Relaxed structures: MnFe3

One point defect at a time was put into MnFe3: Mn vacancy; Fe vacancy (next to 8 Fe). The perfect cell has 32 atoms. Its lattice was held, and the atoms relaxed.

A neutral Mn vacancy in MnFe3 (P4/mmm), 32-atom cell, spin-polarized, relaxed in PBEsol (VASP):
{"group": "I4/mmm", "cell": {"a": 7.89, "c": 11.021}, "sites": [["Fe", "8f", 0.25, 0.25, 0.25], ["Fe", "8h", 0.2496, 0.2496, 0], ["Fe", "16n", 0, 0.2436, 0.3771], ["Fe", "16n", 0, 0.252, 0.1257], ["Mn", "2a", 0, 0, 0], ["Mn", "4c", 0, 0.5, 0], ["Mn", "4d", 0, 0.5, 0.25], ["Mn", "4e", 0, 0, 0.2478]]}

A neutral Fe vacancy (next to 8 Fe) in MnFe3 (P4/mmm), 32-atom cell, spin-polarized, relaxed in PBEsol (VASP):
{"group": "I4/mmm", "cell": {"a": 7.89, "c": 11.021}, "sites": [["Fe", "2b", 0, 0, 0.5], ["Fe", "4c", 0, 0.5, 0], ["Fe", "4d", 0, 0.5, 0.25], ["Fe", "4e", 0, 0, 0.2492], ["Fe", "16n", 0, 0.2443, 0.1215], ["Fe", "16n", 0, 0.2505, 0.3746], ["Mn", "8f", 0.25, 0.25, 0.25], ["Mn", "8h", 0.2493, 0.2493, 0.5]]}
